Relaxed structures from a DFT study of P on As's site in GaAs (F-43m); neutral

They can include metastable forms, forms that only their symmetry keeps from distorting, and reference structures, such as a clean host or a free molecule. Many lattices were held, and may come from another functional.

A supercell with the defect (31 As, 32 Ga and 1 P atoms), relaxed in r2SCAN:
64
Lattice="0 11.3437 0 -11.3437 0 0 0 0 11.3437" pbc="T T T"
Ga -11.309 0.034 0.036
Ga -5.674 0 0.001
Ga -8.543 2.8 0.035
Ga -2.835 2.835 0.001
Ga -5.678 5.666 0.001
Ga 0 5.669 0.001
Ga -8.508 8.509 0.001
Ga -2.831 8.513 0.001
P -9.925 1.418 1.417
As -4.253 1.418 1.417
As -7.101 4.243 1.417
As -1.406 4.243 1.418
As -9.925 7.09 1.417
As -4.253 7.09 1.417
As -7.101 9.938 1.418
As -1.406 9.938 1.417
Ga -8.543 0.035 2.801
Ga -2.835 0 2.836
Ga -11.309 2.8 2.801
Ga -5.674 2.835 2.836
Ga -8.508 5.669 2.836
Ga -2.831 5.666 2.836
Ga -5.678 8.513 2.836
Ga 0 8.509 2.836
As -7.101 1.418 4.242
As -1.406 1.419 4.242
As -9.926 4.243 4.242
As -9.925 9.938 4.242
As -4.253 4.254 4.252
As -7.09 7.09 4.252
As -1.417 7.09 4.252
As -4.253 9.927 4.252
Ga -5.678 0 5.667
Ga 0 0 5.67
Ga -8.508 2.835 5.67
Ga -2.831 2.835 5.667
Ga -5.672 5.671 5.672
Ga 0 5.666 5.667
Ga -8.509 8.513 5.667
Ga -2.836 8.507 5.672
As -9.925 1.418 7.089
As -4.253 1.418 7.089
As -7.09 4.254 7.089
As -1.417 4.253 7.089
As -9.925 7.09 7.089
As -4.253 7.09 7.089
As -7.09 9.927 7.089
As -1.417 9.927 7.089
Ga -8.508 0 8.51
Ga -2.831 0 8.514
Ga -5.678 2.835 8.514
Ga 0 2.835 8.51
Ga -8.509 5.666 8.514
Ga -2.836 5.671 8.508
Ga -5.672 8.507 8.508
Ga 0 8.513 8.514
As -7.101 1.419 9.936
As -1.406 1.418 9.937
As -9.925 4.243 9.936
As -4.253 4.253 9.926
As -7.09 7.09 9.926
As -1.417 7.09 9.926
As -9.926 9.938 9.937
As -4.253 9.927 9.926

A supercell with the defect (107 As, 108 Ga and 1 P atoms), relaxed in r2SCAN:
216
Lattice="0 17.0155 0 -17.0155 0 0 0 0 17.0155" pbc="T T T"
Ga -16.979 0.037 0.036
Ga -11.346 0 -0.001
Ga -5.671 0.001 0.001
Ga -14.216 2.8 0.036
Ga -8.508 2.835 0.001
Ga -2.833 2.837 -0.001
Ga -11.353 5.663 0
Ga -5.671 5.671 0
Ga 0 5.67 -0.001
Ga -14.18 8.507 0.001
Ga -8.51 8.506 0.001
Ga -2.835 8.507 0
Ga -11.344 11.345 0
Ga -5.669 11.346 0.001
Ga 0.001 11.344 0.001
Ga -14.179 14.182 -0.001
Ga -8.509 14.181 0
Ga -2.827 14.189 0
P -15.598 1.418 1.418
As -9.928 1.418 1.418
As -4.252 1.418 1.418
As -12.775 4.241 1.418
As -1.405 4.24 1.418
As -7.09 4.253 1.418
As -15.598 7.088 1.418
As -9.931 7.084 1.417
As -4.248 7.084 1.419
As -12.762 9.926 1.418
As -7.09 9.926 1.418
As -1.418 9.926 1.418
As -15.598 12.763 1.418
As -9.931 12.767 1.419
As -4.249 12.767 1.417
As -12.775 15.611 1.418
As -7.09 15.598 1.418
As -1.405 15.611 1.418
Ga -14.216 0.037 2.799
Ga -8.508 0.001 2.835
Ga -2.833 0 2.836
Ga -16.979 2.8 2.799
Ga -11.346 2.837 2.836
Ga -5.671 2.835 2.835
Ga -14.179 5.67 2.836
Ga -8.509 5.671 2.835
Ga -2.827 5.663 2.835
Ga -11.344 8.507 2.835
Ga -5.669 8.505 2.835
Ga 0.001 8.507 2.835
Ga -14.18 11.344 2.835
Ga -8.51 11.346 2.835
Ga -2.835 11.345 2.835
Ga -11.353 14.189 2.835
Ga -5.671 14.181 2.835
Ga 0 14.182 2.836
As -12.775 1.418 4.241
As -1.405 1.418 4.241
As -15.598 4.24 4.241
As -15.597 15.611 4.241
As -7.09 1.418 4.254
As -9.927 4.253 4.254
As -4.253 4.252 4.252
As -12.762 7.089 4.254
As -7.09 7.089 4.253
As -1.417 7.088 4.252
As -15.598 9.926 4.254
As -9.927 9.926 4.253
As -4.253 9.925 4.253
As -12.763 12.763 4.253
As -7.09 12.762 4.253
As -1.418 12.762 4.254
As -9.927 15.599 4.253
As -4.253 15.598 4.253
Ga -11.353 0 5.662
Ga -5.671 0.001 5.671
Ga 0 0 5.669
Ga -14.179 2.837 5.669
Ga -8.509 2.835 5.671
Ga -2.827 2.836 5.663
Ga -11.344 5.672 5.672
Ga -5.671 5.671 5.671
Ga 0 5.663 5.662
Ga -14.18 8.507 5.671
Ga -8.508 8.508 5.671
Ga -2.835 8.507 5.671
Ga -11.344 11.345 5.671
Ga -5.672 11.344 5.671
Ga 0.001 11.345 5.671
Ga -14.18 14.189 5.663
Ga -8.508 14.181 5.671
Ga -2.836 14.18 5.671
As -15.598 1.418 7.088
As -9.931 1.417 7.084
As -4.249 1.419 7.084
As -12.762 4.253 7.089
As -7.09 4.253 7.089
As -1.417 4.252 7.088
As -15.599 7.084 7.084
As -9.926 7.09 7.09
As -4.254 7.089 7.089
As -12.763 9.926 7.089
As -7.09 9.926 7.09
As -1.417 9.925 7.089
As -15.597 12.767 7.084
As -9.926 12.762 7.09
As -4.254 12.762 7.09
As -12.763 15.599 7.088
As -7.09 15.598 7.089
As -1.418 15.598 7.089
Ga -14.18 0.001 8.507
Ga -8.51 0.001 8.505
Ga -2.835 0.001 8.507
Ga -11.344 2.836 8.507
Ga -5.669 2.835 8.505
Ga 0.001 2.835 8.507
Ga -14.18 5.671 8.507
Ga -8.508 5.671 8.508
Ga -2.835 5.671 8.507
Ga -11.344 8.508 8.508
Ga -5.671 8.508 8.507
Ga 0.001 8.505 8.505
Ga -14.18 11.346 8.505
Ga -8.508 11.344 8.507
Ga -2.835 11.344 8.508
Ga -11.344 14.181 8.507
Ga -5.672 14.18 8.508
Ga 0.001 14.181 8.507
As -12.762 1.418 9.926
As -7.09 1.418 9.926
As -1.418 1.418 9.926
As -15.598 4.253 9.926
As -9.927 4.253 9.926
As -4.253 4.253 9.926
As -12.763 7.089 9.926
As -7.09 7.089 9.926
As -1.417 7.089 9.926
As -15.598 9.926 9.926
As -9.926 9.926 9.926
As -4.254 9.926 9.926
As -12.763 12.762 9.926
As -7.09 12.762 9.926
As -1.417 12.762 9.926
As -15.598 15.598 9.926
As -9.927 15.598 9.926
As -4.253 15.598 9.926
Ga -11.344 0.001 11.344
Ga -5.669 0.001 11.346
Ga 0.001 0.001 11.344
Ga -14.18 2.835 11.344
Ga -8.51 2.835 11.346
Ga -2.835 2.835 11.344
Ga -11.345 5.671 11.344
Ga -5.672 5.671 11.344
Ga 0.001 5.671 11.344
Ga -14.18 8.506 11.346
Ga -8.508 8.508 11.344
Ga -2.835 8.508 11.343
Ga -11.344 11.344 11.344
Ga -5.671 11.344 11.344
Ga 0.001 11.346 11.346
Ga -14.18 14.181 11.344
Ga -8.508 14.18 11.344
Ga -2.835 14.181 11.344
As -15.598 1.418 12.764
As -9.931 1.419 12.767
As -4.248 1.417 12.767
As -12.763 4.252 12.763
As -7.09 4.253 12.763
As -1.418 4.253 12.763
As -15.597 7.084 12.767
As -9.926 7.089 12.762
As -4.254 7.09 12.762
As -12.763 9.925 12.763
As -7.09 9.926 12.762
As -1.417 9.926 12.763
As -15.599 12.767 12.767
As -9.926 12.762 12.762
As -4.254 12.762 12.762
As -12.762 15.598 12.763
As -7.09 15.598 12.763
As -1.417 15.599 12.763
Ga -14.179 0 14.182
Ga -8.509 0.001 14.18
Ga -2.827 0 14.189
Ga -11.353 2.836 14.188
Ga -5.671 2.835 14.18
Ga 0 2.837 14.182
Ga -14.18 5.663 14.188
Ga -8.509 5.671 14.18
Ga -2.836 5.672 14.18
Ga -11.345 8.507 14.18
Ga -5.672 8.508 14.18
Ga 0.001 8.507 14.18
Ga -14.18 11.345 14.18
Ga -8.508 11.344 14.18
Ga -2.835 11.345 14.18
Ga -11.344 14.18 14.18
Ga -5.671 14.181 14.18
Ga 0 14.189 14.189
As -12.775 1.418 15.611
As -7.09 1.418 15.598
As -1.405 1.418 15.611
As -15.598 4.24 15.611
As -9.927 4.252 15.599
As -4.253 4.253 15.598
As -12.763 7.088 15.599
As -7.09 7.089 15.599
As -1.418 7.089 15.598
As -15.598 9.926 15.598
As -9.927 9.925 15.599
As -4.253 9.926 15.599
As -12.762 12.762 15.598
As -7.09 12.762 15.599
As -1.417 12.763 15.599
As -15.598 15.611 15.611
As -9.927 15.598 15.598
As -4.253 15.599 15.599

A supercell with the defect (31 As, 32 Ga and 1 P atoms), relaxed in HSE06 with r2SCAN's correction to the forces for the k-mesh:
64
Lattice="0 11.3332 0 -11.3332 0 0 0 0 11.3332" pbc="T T T"
Ga -11.299 0.034 0.035
Ga -5.669 0 0
Ga -8.535 2.798 0.035
Ga -2.832 2.833 0
Ga -5.672 5.661 0.001
Ga 0 5.664 0
Ga -8.5 8.501 0
Ga -2.828 8.505 0.001
P -9.916 1.417 1.416
As -4.25 1.417 1.416
As -7.094 4.239 1.416
As -1.405 4.239 1.417
As -9.916 7.084 1.416
As -4.25 7.084 1.416
As -7.094 9.928 1.417
As -1.405 9.928 1.416
Ga -8.535 0.035 2.799
Ga -2.832 0 2.834
Ga -11.299 2.798 2.799
Ga -5.669 2.833 2.834
Ga -8.5 5.664 2.833
Ga -2.828 5.661 2.833
Ga -5.672 8.505 2.833
Ga 0 8.501 2.834
As -7.094 1.416 4.238
As -1.405 1.418 4.238
As -9.917 4.239 4.238
As -4.25 4.249 4.249
As -7.084 7.084 4.249
As -1.416 7.083 4.249
As -9.916 9.928 4.238
As -4.25 9.918 4.249
Ga -5.672 0 5.662
Ga 0 0 5.665
Ga -8.5 2.833 5.665
Ga -2.828 2.832 5.661
Ga -5.667 5.666 5.667
Ga 0 5.661 5.662
Ga -8.501 8.505 5.661
Ga -2.834 8.5 5.667
As -9.916 1.417 7.083
As -4.25 1.417 7.083
As -7.084 4.249 7.083
As -1.416 4.249 7.083
As -9.916 7.084 7.083
As -4.25 7.084 7.083
As -7.084 9.918 7.083
As -1.416 9.918 7.083
Ga -8.5 0 8.502
Ga -2.828 0 8.506
Ga -5.672 2.833 8.505
Ga 0 2.833 8.502
Ga -8.501 5.661 8.505
Ga -2.834 5.666 8.5
Ga -5.667 8.5 8.5
Ga 0 8.505 8.506
As -7.094 1.418 9.927
As -1.405 1.416 9.928
As -9.916 4.239 9.927
As -4.25 4.249 9.917
As -7.084 7.083 9.917
As -1.415 7.084 9.917
As -9.917 9.928 9.928
As -4.25 9.918 9.917

A supercell with the defect (31 As, 32 Ga and 1 P atoms), relaxed in PBEsol with r2SCAN's correction to the forces for the k-mesh:
64
Lattice="0 11.3667 0 -11.3667 0 0 0 0 11.3667" pbc="T T T"
Ga -11.331 0.036 0.037
Ga -5.686 0 0
Ga -8.562 2.805 0.036
Ga -2.84 2.841 0.001
Ga -5.689 5.677 0.001
Ga 0 5.681 0
Ga -8.525 8.527 0.001
Ga -2.836 8.53 0.001
P -9.945 1.421 1.42
As -4.262 1.421 1.421
As -7.116 4.251 1.419
As -1.408 4.251 1.421
As -9.945 7.105 1.421
As -4.262 7.105 1.421
As -7.116 9.958 1.421
As -1.409 9.958 1.419
Ga -8.562 0.036 2.806
Ga -2.84 0 2.842
Ga -11.331 2.805 2.806
Ga -5.686 2.841 2.842
Ga -8.525 5.681 2.842
Ga -2.836 5.677 2.842
Ga -5.689 8.53 2.842
Ga 0 8.527 2.842
As -7.116 1.42 4.25
As -1.408 1.423 4.25
As -9.946 4.251 4.25
As -4.262 4.262 4.261
As -7.105 7.104 4.261
As -1.42 7.105 4.261
As -4.262 9.947 4.261
As -9.944 9.958 4.25
Ga -5.689 0 5.678
Ga 0 0 5.682
Ga -8.526 2.841 5.682
Ga -2.836 2.841 5.678
Ga -5.684 5.683 5.684
Ga 0 5.677 5.678
Ga -8.526 8.53 5.678
Ga -2.842 8.524 5.684
As -9.946 1.421 7.104
As -4.262 1.421 7.104
As -7.105 4.262 7.104
As -1.42 4.262 7.104
As -9.946 7.105 7.104
As -4.262 7.104 7.104
As -7.105 9.947 7.104
As -1.42 9.947 7.104
Ga -8.526 0 8.527
Ga -2.836 0 8.531
Ga -5.689 2.841 8.531
Ga 0 2.841 8.527
Ga -8.526 5.677 8.531
Ga -2.842 5.683 8.525
Ga -5.684 8.524 8.525
Ga 0 8.53 8.531
As -4.262 4.262 9.946
As -7.105 7.105 9.946
As -1.42 7.104 9.946
As -4.262 9.947 9.946
As -7.116 1.422 9.957
As -1.409 1.42 9.957
As -9.945 4.251 9.957
As -9.946 9.958 9.957
